Relaxed structures: CaRuPtSi2

In CaRuPtSi2, every Ru atom was replaced by Fe, Cu, Os or Ir. Each began in the structure of CaRuPtSi2, and the atoms and the lattice relaxed within its symmetry.

CaRuPtSi2 (I-4m2), relaxed in optB86b-vdW (VASP):
{"group": "I-4m2", "cell": {"a": 4.099, "c": 10.03}, "sites": [["Ca", "2a", 0, 0, 0], ["Pt", "2c", 0, 0.5, 0.25], ["Ru", "2d", 0, 0.5, 0.75], ["Si", "4e", 0, 0, 0.3766]]}

CaRuPtSi2 (I-4m2), relaxed in HSE12 (our DFT code):
{"group": "I-4m2", "cell": {"a": 4.085, "c": 9.99}, "sites": [["Ca", "2a", 0, 0, 0], ["Pt", "2c", 0, 0.5, 0.25], ["Ru", "2d", 0, 0.5, 0.75], ["Si", "4e", 0, 0, 0.3738]]}

CaFePtSi2 (I-4m2), relaxed in optB86b-vdW (VASP):
{"group": "I-4m2", "cell": {"a": 4.011, "c": 9.986}, "sites": [["Ca", "2a", 0, 0, 0], ["Fe", "2d", 0, 0.5, 0.75], ["Pt", "2c", 0, 0.5, 0.25], ["Si", "4e", 0, 0, 0.3757]]}

CaFePtSi2 (I-4m2), relaxed in MS1 (VASP):
{"group": "I-4m2", "cell": {"a": 4.016, "c": 9.941}, "sites": [["Ca", "2a", 0, 0, 0], ["Fe", "2d", 0, 0.5, 0.75], ["Pt", "2c", 0, 0.5, 0.25], ["Si", "4e", 0, 0, 0.3744]]}

CaFePtSi2 (I-4m2), relaxed in HSE12 (our DFT code):
{"group": "I-4m2", "cell": {"a": 4.023, "c": 9.86}, "sites": [["Ca", "2a", 0, 0, 0], ["Fe", "2d", 0, 0.5, 0.75], ["Pt", "2c", 0, 0.5, 0.25], ["Si", "4e", 0, 0, 0.3712]]}

CaCuPtSi2 (I-4m2), relaxed in optB86b-vdW (VASP):
{"group": "I-4m2", "cell": {"a": 4.119, "c": 9.897}, "sites": [["Ca", "2a", 0, 0, 0], ["Cu", "2d", 0, 0.5, 0.75], ["Pt", "2c", 0, 0.5, 0.25], ["Si", "4e", 0, 0, 0.38]]}

CaCuPtSi2 (I-4m2), relaxed in MS1 (VASP):
{"group": "I-4m2", "cell": {"a": 4.123, "c": 9.823}, "sites": [["Ca", "2a", 0, 0, 0], ["Cu", "2d", 0, 0.5, 0.75], ["Pt", "2c", 0, 0.5, 0.25], ["Si", "4e", 0, 0, 0.3784]]}

CaCuPtSi2 (I-4m2), relaxed in HSE12 (our DFT code):
{"group": "I-4m2", "cell": {"a": 4.139, "c": 9.812}, "sites": [["Ca", "2a", 0, 0, 0], ["Cu", "2d", 0, 0.5, 0.75], ["Pt", "2c", 0, 0.5, 0.25], ["Si", "4e", 0, 0, 0.3785]]}

CaOsPtSi2 (I-4m2), relaxed in optB86b-vdW (VASP):
{"group": "I-4m2", "cell": {"a": 4.11, "c": 10.035}, "sites": [["Ca", "2a", 0, 0, 0], ["Os", "2d", 0, 0.5, 0.75], ["Pt", "2c", 0, 0.5, 0.25], ["Si", "4e", 0, 0, 0.3773]]}

CaOsPtSi2 (I-4m2), relaxed in MS1 (VASP):
{"group": "I-4m2", "cell": {"a": 4.093, "c": 10.036}, "sites": [["Ca", "2a", 0, 0, 0], ["Os", "2d", 0, 0.5, 0.75], ["Pt", "2c", 0, 0.5, 0.25], ["Si", "4e", 0, 0, 0.3767]]}

CaOsPtSi2 (I-4m2), relaxed in HSE06 (our DFT code):
{"group": "I-4m2", "cell": {"a": 4.095, "c": 10.031}, "sites": [["Ca", "2a", 0, 0, 0], ["Os", "2d", 0, 0.5, 0.75], ["Pt", "2c", 0, 0.5, 0.25], ["Si", "4e", 0, 0, 0.3751]]}

CaOsPtSi2 (I-4m2), relaxed in HSE12 (our DFT code):
{"group": "I-4m2", "cell": {"a": 4.09, "c": 10.017}, "sites": [["Ca", "2a", 0, 0, 0], ["Os", "2d", 0, 0.5, 0.75], ["Pt", "2c", 0, 0.5, 0.25], ["Si", "4e", 0, 0, 0.3749]]}

CaIrPtSi2 (I-4m2), relaxed in PBEsol (our DFT code):
{"group": "I-4m2", "cell": {"a": 4.028, "c": 10.189}, "sites": [["Ca", "2a", 0, 0, 0], ["Ir", "2d", 0, 0.5, 0.75], ["Pt", "2c", 0, 0.5, 0.25], ["Si", "4e", 0, 0, 0.3811]]}

CaIrPtSi2 (I-4m2), relaxed in optB86b-vdW (VASP):
{"group": "I-4m2", "cell": {"a": 4.062, "c": 10.198}, "sites": [["Ca", "2a", 0, 0, 0], ["Ir", "2d", 0, 0.5, 0.75], ["Pt", "2c", 0, 0.5, 0.25], ["Si", "4e", 0, 0, 0.3815]]}

CaIrPtSi2 (I-4m2), relaxed in MS1 (VASP):
{"group": "I-4m2", "cell": {"a": 4.039, "c": 10.195}, "sites": [["Ca", "2a", 0, 0, 0], ["Ir", "2d", 0, 0.5, 0.75], ["Pt", "2c", 0, 0.5, 0.25], ["Si", "4e", 0, 0, 0.3809]]}

CaIrPtSi2 (I-4m2), relaxed in HSE06 (our DFT code):
{"group": "I-4m2", "cell": {"a": 4.03, "c": 10.245}, "sites": [["Ca", "2a", 0, 0, 0], ["Ir", "2d", 0, 0.5, 0.75], ["Pt", "2c", 0, 0.5, 0.25], ["Si", "4e", 0, 0, 0.3805]]}

CaIrPtSi2 (I-4m2), relaxed in HSE12 (our DFT code):
{"group": "I-4m2", "cell": {"a": 4.024, "c": 10.237}, "sites": [["Ca", "2a", 0, 0, 0], ["Ir", "2d", 0, 0.5, 0.75], ["Pt", "2c", 0, 0.5, 0.25], ["Si", "4e", 0, 0, 0.3804]]}

CaIrPtSi2 (I-4m2), relaxed in LDA (SIESTA):
{"group": "I-4m2", "cell": {"a": 4.002, "c": 10.137}, "sites": [["Ca", "2a", 0, 0, 0], ["Ir", "2d", 0, 0.5, 0.75], ["Pt", "2c", 0, 0.5, 0.25], ["Si", "4e", 0, 0, 0.3819]]}
